Relaxed structures: InGa2Al3Sb6

In InGa2Al3Sb6, one Ga atom in 6 (site 2 of 2) was replaced by Mg, Cd or Hg. All runs used one cell of 36 atoms, in which the atoms and the lattice relaxed.

InGa2Al3Sb6 (P3m1), relaxed in PBE (VASP):
{"group": "P3m1", "cell": {"a": 4.45, "c": 21.834}, "sites": [["Al", "1a", 0, 0, 0.5028], ["Al", "1a", 0, 0, 0.9941], ["Al", "1c", "2/3", "1/3", 0.8299], ["Ga", "1b", "1/3", "2/3", 0.6662], ["Ga", "1c", "2/3", "1/3", 0.3391], ["In", "1b", "1/3", "2/3", 0.1688], ["Sb", "1a", 0, 0, 0.1172], ["Sb", "1a", 0, 0, 0.6263], ["Sb", "1b", "1/3", "2/3", 0.2993], ["Sb", "1b", "1/3", "2/3", 0.7898], ["Sb", "1c", "2/3", "1/3", 0.4626], ["Sb", "1c", "2/3", "1/3", 0.9538]]}

Mg substituting for Ga (site 2 of 2) in InGa2Al3Sb6 (P3m1), 1 in 6, relaxed in PBE (VASP):
{"group": "P31m", "cell": {"a": 7.721, "c": 21.829}, "sites": [["Al", "1a", 0, 0, 0.1702], ["Al", "2b", "1/3", "2/3", 0.17], ["Al", "3c", 0, 0.6664, 0.4972], ["Al", "3c", 0, 0.6673, 0.0061], ["Ga", "2b", "1/3", "2/3", 0.6634], ["Ga", "3c", 0, 0.3326, 0.3334], ["In", "3c", 0, 0.3388, 0.8309], ["Mg", "1a", 0, 0, 0.6607], ["Sb", "1a", 0, 0, 0.0465], ["Sb", "1a", 0, 0, 0.5324], ["Sb", "2b", "1/3", "2/3", 0.0459], ["Sb", "2b", "1/3", "2/3", 0.5382], ["Sb", "3c", 0, 0.3331, 0.2096], ["Sb", "3c", 0, 0.3435, 0.7016], ["Sb", "3c", 0, 0.6651, 0.373], ["Sb", "3c", 0, 0.6708, 0.8832]]}

Mg substituting for Ga (site 2 of 2) in InGa2Al3Sb6 (P3m1), 1 in 6, relaxed in r2SCAN (VASP):
{"group": "P31m", "cell": {"a": 7.65, "c": 21.618}, "sites": [["Al", "1a", 0, 0, 0.1704], ["Al", "2b", "1/3", "2/3", 0.1703], ["Al", "3c", 0, 0.6661, 0.4973], ["Al", "3c", 0, 0.6673, 0.0059], ["Ga", "2b", "1/3", "2/3", 0.6636], ["Ga", "3c", 0, 0.3325, 0.3337], ["In", "3c", 0, 0.3384, 0.8306], ["Mg", "1a", 0, 0, 0.6605], ["Sb", "1a", 0, 0, 0.0464], ["Sb", "1a", 0, 0, 0.5321], ["Sb", "2b", "1/3", "2/3", 0.0459], ["Sb", "2b", "1/3", "2/3", 0.5386], ["Sb", "3c", 0, 0.333, 0.2101], ["Sb", "3c", 0, 0.3444, 0.7014], ["Sb", "3c", 0, 0.665, 0.3729], ["Sb", "3c", 0, 0.6705, 0.8828]]}

Cd substituting for Ga (site 2 of 2) in InGa2Al3Sb6 (P3m1), 1 in 6, relaxed in PBE (VASP):
{"group": "P31m", "cell": {"a": 7.723, "c": 21.838}, "sites": [["Al", "1a", 0, 0, 0.1701], ["Al", "2b", "1/3", "2/3", 0.1699], ["Al", "3c", 0, 0.666, 0.497], ["Al", "3c", 0, 0.6673, 0.0062], ["Cd", "1a", 0, 0, 0.6609], ["Ga", "2b", "1/3", "2/3", 0.6628], ["Ga", "3c", 0, 0.3326, 0.3332], ["In", "3c", 0, 0.3384, 0.8316], ["Sb", "1a", 0, 0, 0.0465], ["Sb", "1a", 0, 0, 0.5319], ["Sb", "2b", "1/3", "2/3", 0.0459], ["Sb", "2b", "1/3", "2/3", 0.538], ["Sb", "3c", 0, 0.3331, 0.2095], ["Sb", "3c", 0, 0.3448, 0.7021], ["Sb", "3c", 0, 0.6652, 0.3729], ["Sb", "3c", 0, 0.6706, 0.8833]]}

Cd substituting for Ga (site 2 of 2) in InGa2Al3Sb6 (P3m1), 1 in 6, relaxed in r2SCAN (VASP):
{"group": "P31m", "cell": {"a": 7.651, "c": 21.622}, "sites": [["Al", "1a", 0, 0, 0.1703], ["Al", "2b", "1/3", "2/3", 0.1702], ["Al", "3c", 0, 0.6657, 0.4971], ["Al", "3c", 0, 0.6673, 0.0059], ["Cd", "1a", 0, 0, 0.6608], ["Ga", "2b", "1/3", "2/3", 0.6631], ["Ga", "3c", 0, 0.3326, 0.3336], ["In", "3c", 0, 0.3378, 0.8312], ["Sb", "1a", 0, 0, 0.0464], ["Sb", "1a", 0, 0, 0.5316], ["Sb", "2b", "1/3", "2/3", 0.0459], ["Sb", "2b", "1/3", "2/3", 0.5385], ["Sb", "3c", 0, 0.3331, 0.21], ["Sb", "3c", 0, 0.3454, 0.7018], ["Sb", "3c", 0, 0.6651, 0.3728], ["Sb", "3c", 0, 0.6702, 0.8827]]}

Hg substituting for Ga (site 2 of 2) in InGa2Al3Sb6 (P3m1), 1 in 6, relaxed in PBE (VASP):
{"group": "P31m", "cell": {"a": 7.723, "c": 21.841}, "sites": [["Al", "1a", 0, 0, 0.1701], ["Al", "2b", "1/3", "2/3", 0.1699], ["Al", "3c", 0, 0.666, 0.4969], ["Al", "3c", 0, 0.6673, 0.0062], ["Ga", "2b", "1/3", "2/3", 0.6624], ["Ga", "3c", 0, 0.3327, 0.3331], ["Hg", "1a", 0, 0, 0.6613], ["In", "3c", 0, 0.338, 0.8319], ["Sb", "1a", 0, 0, 0.0464], ["Sb", "1a", 0, 0, 0.532], ["Sb", "2b", "1/3", "2/3", 0.0459], ["Sb", "2b", "1/3", "2/3", 0.5378], ["Sb", "3c", 0, 0.3331, 0.2095], ["Sb", "3c", 0, 0.3446, 0.7023], ["Sb", "3c", 0, 0.6654, 0.3728], ["Sb", "3c", 0, 0.6704, 0.8833]]}

Hg substituting for Ga (site 2 of 2) in InGa2Al3Sb6 (P3m1), 1 in 6, relaxed in r2SCAN (VASP):
{"group": "P31m", "cell": {"a": 7.649, "c": 21.621}, "sites": [["Al", "1a", 0, 0, 0.1703], ["Al", "2b", "1/3", "2/3", 0.1702], ["Al", "3c", 0, 0.6658, 0.4972], ["Al", "3c", 0, 0.6673, 0.0058], ["Ga", "2b", "1/3", "2/3", 0.6627], ["Ga", "3c", 0, 0.3327, 0.3336], ["Hg", "1a", 0, 0, 0.6612], ["In", "3c", 0, 0.3373, 0.8314], ["Sb", "1a", 0, 0, 0.0463], ["Sb", "1a", 0, 0, 0.532], ["Sb", "2b", "1/3", "2/3", 0.0458], ["Sb", "2b", "1/3", "2/3", 0.5383], ["Sb", "3c", 0, 0.3331, 0.21], ["Sb", "3c", 0, 0.3449, 0.7019], ["Sb", "3c", 0, 0.6653, 0.3728], ["Sb", "3c", 0, 0.6699, 0.8827]]}
